Relaxed structures: BeS2

The amount of Lu in strained BeS2 was varied, by putting it in place of one Be atom in cells of 24 and 12 atoms. In each cell the atoms and the lattice normal to the strained plane relaxed.

BeS2 (Cccm), under +4.5% of biaxial strain in the (001) plane, relaxed in PBEsol (VASP) (doubtful):
{"group": "Cccm", "cell": {"a": 5.63, "b": 7.823, "c": 5.925}, "sites": [["Be", "4a", 0, 0, 0.25], ["S", "8l", 0.2139, 0.116, 0]]}

BeS2 (Cccm), under +4.5% of biaxial strain in the (001) plane, relaxed in r2SCAN+D3(BJ) (GPAW):
{"group": "Cccm", "cell": {"a": 5.63, "b": 7.823, "c": 5.874}, "sites": [["Be", "4a", 0, 0, 0.25], ["S", "8l", 0.2186, 0.1163, 0]]}

Lu substituting for Be in BeS2 (Cccm), under +4.5% of biaxial strain in the (001) plane, 12.5% Lu, spin-polarized, relaxed in PBEsol (VASP):
{"group": "F222", "cell": {"a": 11.261, "b": 12.272, "c": 15.646}, "sites": [["Be", "4b", 0, 0, 0.5], ["Be", "4c", 0.25, 0.25, 0.25], ["Be", "4d", 0.25, 0.25, 0.75], ["Be", "8f", 0, 0.2483, 0.5], ["Be", "8i", 0.25, 0.0046, 0.25], ["Lu", "4a", 0, 0, 0], ["S", "16k", 0.0905, 0.1252, 0.5598], ["S", "16k", 0.1361, 0.1471, 0.0589], ["S", "16k", 0.1446, 0.131, 0.1928], ["S", "16k", 0.1575, 0.1219, 0.6948]]}

Lu substituting for Be in BeS2 (Cccm), under +4.5% of biaxial strain in the (001) plane, 25% Lu, relaxed in PBEsol (VASP):
{"group": "I222", "cell": {"a": 5.63, "b": 7.823, "c": 12.9}, "sites": [["Be", "2c", 0, 0, 0.5], ["Be", "4i", 0, 0, 0.2486], ["Lu", "2a", 0, 0, 0], ["S", "8k", 0.1752, 0.1063, 0.3723], ["S", "8k", 0.2326, 0.1237, 0.854]]}

Lu substituting for Be in BeS2 (Cccm), under +4.5% of biaxial strain in the (001) plane, 25% Lu, relaxed in r2SCAN+D3(BJ) (GPAW):
{"group": "I222", "cell": {"a": 5.63, "b": 7.823, "c": 12.966}, "sites": [["Be", "2c", 0, 0, 0.5], ["Be", "4i", 0, 0, 0.2513], ["Lu", "2a", 0, 0, 0], ["S", "8k", 0.1784, 0.107, 0.3733], ["S", "8k", 0.2291, 0.124, 0.8533]]}
